Relaxed structures: YInSTe

In YInSTe, every In atom was replaced by Na or K. Each began in the structure of YInSTe, and the atoms and the lattice relaxed within its symmetry.

YInSTe (R3m), relaxed in optPBE-vdW (VASP):
{"group": "R3m", "cell": {"a": 4.227, "c": 24.124}, "sites": [["In", "3a", 0, 0, 0.8391], ["S", "3a", 0, 0, 0.6164], ["Te", "3a", 0, 0, 0.4167], ["Y", "3a", 0, 0, 0.0003]]}

YNaSTe (R3m), unstable to distortion according to a learned potential, relaxed in optPBE-vdW (VASP):
{"group": "R3m", "cell": {"a": 4.153, "c": 22.527}, "sites": [["Na", "3a", 0, 0, 0.846], ["S", "3a", 0, 0, 0.6046], ["Te", "3a", 0, 0, 0.4202], ["Y", "3a", 0, 0, 0.0018]]}

YKSTe (R3m), relaxed in r2SCAN (VASP):
{"group": "R3m", "cell": {"a": 4.216, "c": 24.051}, "sites": [["K", "3a", 0, 0, 0.153], ["S", "3a", 0, 0, 0.3894], ["Te", "3a", 0, 0, 0.5872], ["Y", "3a", 0, 0, 0.9979]]}

YKSTe (R3m), relaxed in PBEsol (Quantum ESPRESSO):
{"group": "R3m", "cell": {"a": 4.156, "c": 23.817}, "sites": [["K", "3a", 0, 0, 0.847], ["S", "3a", 0, 0, 0.6104], ["Te", "3a", 0, 0, 0.4132], ["Y", "3a", 0, 0, 0.0019]]}

YKSTe (R3m), relaxed in optPBE-vdW (VASP):
{"group": "R3m", "cell": {"a": 4.224, "c": 24.152}, "sites": [["K", "3a", 0, 0, 0.1527], ["S", "3a", 0, 0, 0.3898], ["Te", "3a", 0, 0, 0.587], ["Y", "3a", 0, 0, 0.998]]}

YNaSTe (R3m), held on the lattice of YInSTe, relaxed in optPBE-vdW (VASP):
{"group": "R3m", "cell": {"a": 4.227, "c": 24.133}, "sites": [["Na", "3a", 0, 0, 0.8415], ["S", "3a", 0, 0, 0.611], ["Te", "3a", 0, 0, 0.4173], ["Y", "3a", 0, 0, 0.0026]]}
